Relaxed structures: MgAl2O4

In MgAl2O4, one Al atom in 16 was replaced by Mo or Pd. All runs used one cell of 56 atoms, in which the atoms and the lattice relaxed.

Mo substituting for Al in MgAl2O4 (Fd-3m), 1 in 16, spin-polarized, relaxed in HSE06:
{"group": "R-3m", "cell": {"a": 11.444, "c": 14.171}, "sites": [["Al", "9d", 0, 0.5, 0.5], ["Al", "18f", 0, 0.2501, 0], ["Al", "18h", 0.0838, 0.1677, 0.672], ["Mg", "6c", 0, 0, 0.1224], ["Mg", "18h", 0.0012, 0.5006, 0.8742], ["Mo", "3b", 0, 0, 0.5], ["O", "6c", 0, 0, 0.2592], ["O", "18h", 0.0018, 0.5009, 0.2646], ["O", "18h", 0.0779, 0.1557, 0.4007], ["O", "18h", 0.0924, 0.1848, 0.9221], ["O", "36i", 0.0191, 0.2608, 0.7474]]}

Mo substituting for Al in MgAl2O4 (Fd-3m), 1 in 16, spin-polarized, relaxed in PBEsol:
{"group": "R-3m", "cell": {"a": 11.48, "c": 14.219}, "sites": [["Al", "9d", 0, 0.5, 0.5], ["Al", "18f", 0, 0.2501, 0], ["Al", "18h", 0.0838, 0.1676, 0.672], ["Mg", "6c", 0, 0, 0.1224], ["Mg", "18h", 0.0007, 0.5003, 0.8741], ["Mo", "3b", 0, 0, 0.5], ["O", "6c", 0, 0, 0.2591], ["O", "18h", 0.0018, 0.5009, 0.2646], ["O", "18h", 0.0777, 0.1553, 0.4008], ["O", "18h", 0.0924, 0.1848, 0.9221], ["O", "36i", 0.0188, 0.2607, 0.7474]]}

Mo substituting for Al in MgAl2O4 (Fd-3m), 1 in 16, spin-polarized, relaxed in r2SCAN:
{"group": "R-3m", "cell": {"a": 11.454, "c": 14.194}, "sites": [["Al", "9d", 0, 0.5, 0.5], ["Al", "18f", 0, 0.2501, 0], ["Al", "18h", 0.0838, 0.1677, 0.6723], ["Mg", "6c", 0, 0, 0.1223], ["Mg", "18h", 0.001, 0.5005, 0.8741], ["Mo", "3b", 0, 0, 0.5], ["O", "6c", 0, 0, 0.259], ["O", "18h", 0.0019, 0.5009, 0.2647], ["O", "18h", 0.078, 0.156, 0.4002], ["O", "18h", 0.0924, 0.1848, 0.9222], ["O", "36i", 0.0191, 0.2608, 0.7475]]}

Mo substituting for Al in MgAl2O4 (Fd-3m), 1 in 16, spin-polarized, relaxed in r2SCAN+rVV10:
{"group": "R-3m", "cell": {"a": 11.434, "c": 14.169}, "sites": [["Al", "9d", 0, 0.5, 0.5], ["Al", "18f", 0, 0.2502, 0], ["Al", "18h", 0.0838, 0.1676, 0.6723], ["Mg", "6c", 0, 0, 0.1223], ["Mg", "18h", 0.001, 0.5005, 0.8741], ["Mo", "3b", 0, 0, 0.5], ["O", "6c", 0, 0, 0.2589], ["O", "18h", 0.0019, 0.501, 0.2646], ["O", "18h", 0.0781, 0.1562, 0.4002], ["O", "18h", 0.0924, 0.1847, 0.9221], ["O", "36i", 0.0189, 0.2608, 0.7475]]}

Pd substituting for Al in MgAl2O4 (Fd-3m), 1 in 16, spin-polarized, relaxed in HSE06:
{"group": "C2/m", "cell": {"a": 11.472, "b": 11.424, "c": 8.152, "beta": 90.56}, "sites": [["Al", "2a", 0, 0, 0], ["Al", "4f", 0.25, 0.25, 0.5], ["Al", "4h", 0, 0.2492, 0.5], ["Al", "4i", 0.246, 0, 0.0042], ["Al", "8j", 0.1256, 0.1252, 0.7504], ["Al", "8j", 0.128, 0.3754, 0.7426], ["Mg", "4i", 0.1225, 0, 0.3765], ["Mg", "4i", 0.1266, 0.5, 0.3778], ["Mg", "8j", 0.1236, 0.2498, 0.1269], ["O", "4i", 0.0146, 0, 0.7645], ["O", "4i", 0.0224, 0.5, 0.7334], ["O", "4i", 0.2375, 0, 0.7677], ["O", "4i", 0.2409, 0.5, 0.7615], ["O", "8j", 0.0146, 0.2506, 0.7351], ["O", "8j", 0.1237, 0.1119, 0.9866], ["O", "8j", 0.1245, 0.1376, 0.5156], ["O", "8j", 0.1273, 0.3587, 0.5102], ["O", "8j", 0.1325, 0.3851, 0.9786], ["O", "8j", 0.2375, 0.2496, 0.7352], ["Pd", "2b", 0, 0.5, 0]]}

Pd substituting for Al in MgAl2O4 (Fd-3m), 1 in 16, spin-polarized, relaxed in PBEsol:
{"group": "C2/m", "cell": {"a": 11.515, "b": 11.464, "c": 8.179, "beta": 90.58}, "sites": [["Al", "2a", 0, 0, 0], ["Al", "4f", 0.25, 0.25, 0.5], ["Al", "4h", 0, 0.2492, 0.5], ["Al", "4i", 0.2461, 0, 0.0043], ["Al", "8j", 0.1257, 0.1252, 0.7505], ["Al", "8j", 0.1281, 0.3754, 0.7427], ["Mg", "4i", 0.1224, 0, 0.3765], ["Mg", "4i", 0.1269, 0.5, 0.3773], ["Mg", "8j", 0.1233, 0.25, 0.127], ["O", "4i", 0.0146, 0, 0.7645], ["O", "4i", 0.0226, 0.5, 0.7325], ["O", "4i", 0.2375, 0, 0.7678], ["O", "4i", 0.2411, 0.5, 0.7612], ["O", "8j", 0.0147, 0.2507, 0.7352], ["O", "8j", 0.1236, 0.1121, 0.9867], ["O", "8j", 0.1246, 0.1375, 0.5155], ["O", "8j", 0.1273, 0.3588, 0.5099], ["O", "8j", 0.1331, 0.3848, 0.9782], ["O", "8j", 0.2376, 0.2496, 0.7354], ["Pd", "2b", 0, 0.5, 0]]}

Pd substituting for Al in MgAl2O4 (Fd-3m), 1 in 16, spin-polarized, relaxed in r2SCAN:
{"group": "C2/m", "cell": {"a": 11.488, "b": 11.436, "c": 8.161, "beta": 90.59}, "sites": [["Al", "2a", 0, 0, 0], ["Al", "4f", 0.25, 0.25, 0.5], ["Al", "4h", 0, 0.2492, 0.5], ["Al", "4i", 0.2458, 0, 0.0045], ["Al", "8j", 0.1257, 0.1252, 0.7505], ["Al", "8j", 0.1282, 0.3754, 0.7424], ["Mg", "4i", 0.1223, 0, 0.3767], ["Mg", "4i", 0.1267, 0.5, 0.3775], ["Mg", "8j", 0.1235, 0.2498, 0.127], ["O", "4i", 0.0146, 0, 0.7645], ["O", "4i", 0.0227, 0.5, 0.7324], ["O", "4i", 0.2375, 0, 0.7679], ["O", "4i", 0.2412, 0.5, 0.7611], ["O", "8j", 0.0147, 0.2507, 0.7351], ["O", "8j", 0.1235, 0.112, 0.9867], ["O", "8j", 0.1245, 0.1375, 0.5156], ["O", "8j", 0.1274, 0.3587, 0.51], ["O", "8j", 0.1336, 0.3845, 0.978], ["O", "8j", 0.2376, 0.2496, 0.7351], ["Pd", "2b", 0, 0.5, 0]]}

Pd substituting for Al in MgAl2O4 (Fd-3m), 1 in 16, spin-polarized, relaxed in r2SCAN+rVV10:
{"group": "C2/m", "cell": {"a": 11.469, "b": 11.416, "c": 8.147, "beta": 90.6}, "sites": [["Al", "2a", 0, 0, 0], ["Al", "4f", 0.25, 0.25, 0.5], ["Al", "4h", 0, 0.2493, 0.5], ["Al", "4i", 0.2458, 0, 0.0045], ["Al", "8j", 0.1257, 0.1252, 0.7505], ["Al", "8j", 0.1282, 0.3754, 0.7424], ["Mg", "4i", 0.1223, 0, 0.3766], ["Mg", "4i", 0.1268, 0.5, 0.3774], ["Mg", "8j", 0.1234, 0.2499, 0.127], ["O", "4i", 0.0146, 0, 0.7644], ["O", "4i", 0.0226, 0.5, 0.7323], ["O", "4i", 0.2376, 0, 0.7679], ["O", "4i", 0.2412, 0.5, 0.761], ["O", "8j", 0.0147, 0.2508, 0.7352], ["O", "8j", 0.1235, 0.1121, 0.9868], ["O", "8j", 0.1245, 0.1375, 0.5155], ["O", "8j", 0.1273, 0.3588, 0.5099], ["O", "8j", 0.1337, 0.3844, 0.9781], ["O", "8j", 0.2377, 0.2495, 0.7352], ["Pd", "2b", 0, 0.5, 0]]}
